Relaxed structures: AgH

One point defect at a time was put into AgH: H vacancy; Ag vacancy. The perfect cell has 36 atoms. Its lattice was held, and the atoms relaxed.

AgH (P3m1), relaxed in PBEsol (GPAW):
{"group": "P3m1", "cell": {"a": 3.15, "c": 5.057}, "sites": [["Ag", "1b", "1/3", "2/3", 0.5026], ["Ag", "1c", "2/3", "1/3", 0.0024], ["H", "1b", "1/3", "2/3", 0.1226], ["H", "1c", "2/3", "1/3", 0.6223]]}

A neutral H vacancy in AgH (P3m1), 36-atom cell, relaxed in PBEsol (GPAW):
{"group": "R3m", "cell": {"a": 9.449, "c": 15.172}, "sites": [["Ag", "3a", 0, 0, 0.0564], ["Ag", "3a", 0, 0, 0.3985], ["Ag", "3a", 0, 0, 0.716], ["Ag", "9b", 0.2064, 0.1032, 0.5588], ["Ag", "9b", 0.2181, 0.109, 0.2231], ["Ag", "9b", 0.2206, 0.4413, 0.5572], ["Ag", "18c", 0.0028, 0.3355, 0.3873], ["H", "3a", 0, 0, 0.2707], ["H", "3a", 0, 0, 0.9287], ["H", "9b", 0.219, 0.438, 0.0975], ["H", "9b", 0.2203, 0.1102, 0.7647], ["H", "9b", 0.2217, 0.4434, 0.7638], ["H", "18c", 0.0015, 0.3375, 0.9275]]}

A neutral Ag vacancy in AgH (P3m1), 36-atom cell, relaxed in PBEsol (GPAW):
{"group": "R3m", "cell": {"a": 9.449, "c": 15.172}, "sites": [["Ag", "3a", 0, 0, 0.0472], ["Ag", "3a", 0, 0, 0.3867], ["Ag", "9b", 0.2121, 0.106, 0.559], ["Ag", "9b", 0.2197, 0.4393, 0.5529], ["Ag", "9b", 0.2206, 0.4411, 0.8887], ["Ag", "18c", 0.0055, 0.3357, 0.3921], ["H", "3a", 0, 0, 0.2594], ["H", "3a", 0, 0, 0.6064], ["H", "3a", 0, 0, 0.9182], ["H", "9b", 0.2155, 0.1078, 0.7614], ["H", "9b", 0.2209, 0.1104, 0.0947], ["H", "9b", 0.2213, 0.4427, 0.097], ["H", "18c", 0.0033, 0.3352, 0.2659]]}
